Relaxed structures: Co2NiSi6

Films of Co2NiSi6 with (10-10) faces were cut to different thicknesses. Each has the bulk's composition, and bare surfaces. Indices refer to the conventional cell of the ordered crystal (P-3m1). On the cubic axes of the simpler crystal in which Co and Ni aren't told apart, (10-10) is of the type {211}. The in-plane lattice was held at the bulk's, and all atoms relaxed.

The (10-10) surface of Co2NiSi6 (P-3m1), 6.5 Å film, relaxed in PBEsol (VASP):
18
Lattice="3.7605 0 0 0 9.2573 0 0 0 18.4257" pbc="T T F"
Co 0 3.072 6.545
Si 0 0.814 6.635
Si 0 5.328 6.561
Si 1.88 6.857 7.502
Si 1.88 2.349 7.561
Ni 1.88 9.177 7.582
Si 0 3.859 8.659
Co 0 6.178 8.687
Si 0 8.442 8.697
Si 1.88 0.815 9.729
Co 1.88 3.08 9.739
Si 1.88 5.398 9.767
Ni 0 0.081 10.844
Si 0 2.4 10.924
Si 0 6.909 10.865
Si 1.88 8.444 11.791
Si 1.88 3.929 11.864
Co 1.88 6.186 11.881

The (10-10) surface of Co2NiSi6 (P-3m1), 9.8 Å film, relaxed in PBEsol (VASP):
27
Lattice="3.7605 0 0 0 9.2573 0 0 0 21.6811" pbc="T T F"
Co 0 3.068 6.534
Si 0 5.317 6.547
Si 0 0.811 6.61
Si 1.88 6.855 7.489
Si 1.88 2.351 7.562
Ni 1.88 9.186 7.569
Si 0 3.852 8.654
Co 0 6.158 8.668
Si 0 8.43 8.658
Si 1.88 0.798 9.716
Co 1.88 3.063 9.744
Si 1.88 5.391 9.766
Ni 0 0 10.841
Si 0 6.895 10.826
Si 0 2.362 10.855
Si 1.88 3.866 11.915
Co 1.88 6.194 11.937
Si 1.88 8.459 11.965
Si 0 0.827 13.024
Co 0 3.099 13.013
Si 0 5.405 13.027
Ni 1.88 0.072 14.112
Si 1.88 6.907 14.119
Si 1.88 2.402 14.192
Si 0 3.94 15.134
Co 0 6.189 15.147
Si 0 8.447 15.071

The (10-10) surface of Co2NiSi6 (P-3m1), 13.0 Å film, relaxed in PBEsol (VASP):
36
Lattice="3.7605 0 0 0 9.2573 0 0 0 24.9365" pbc="T T F"
Si 0 0.833 6.626
Co 0 3.091 6.551
Si 0 5.348 6.566
Si 1.88 6.867 7.501
Si 1.88 2.358 7.562
Ni 1.88 9.202 7.586
Si 0 3.873 8.664
Co 0 6.175 8.698
Si 0 8.437 8.654
Si 1.88 0.807 9.728
Co 1.88 3.073 9.75
Si 1.88 5.391 9.765
Ni 0 0.007 10.835
Si 0 2.352 10.831
Si 0 6.905 10.852
Si 1.88 3.878 11.92
Co 1.88 6.181 11.942
Si 1.88 8.446 11.929
Si 0 0.811 13.007
Co 0 3.076 12.994
Si 0 5.379 13.017
Si 1.88 2.353 14.085
Si 1.88 6.905 14.106
Ni 1.88 9.25 14.102
Si 0 3.867 15.172
Co 0 6.184 15.187
Si 0 8.45 15.209
Co 1.88 3.083 16.238
Si 1.88 0.821 16.283
Si 1.88 5.385 16.273
Ni 0 0.055 17.351
Si 0 2.39 17.435
Si 0 6.9 17.374
Si 1.88 8.425 18.311
Si 1.88 3.91 18.371
Co 1.88 6.166 18.385
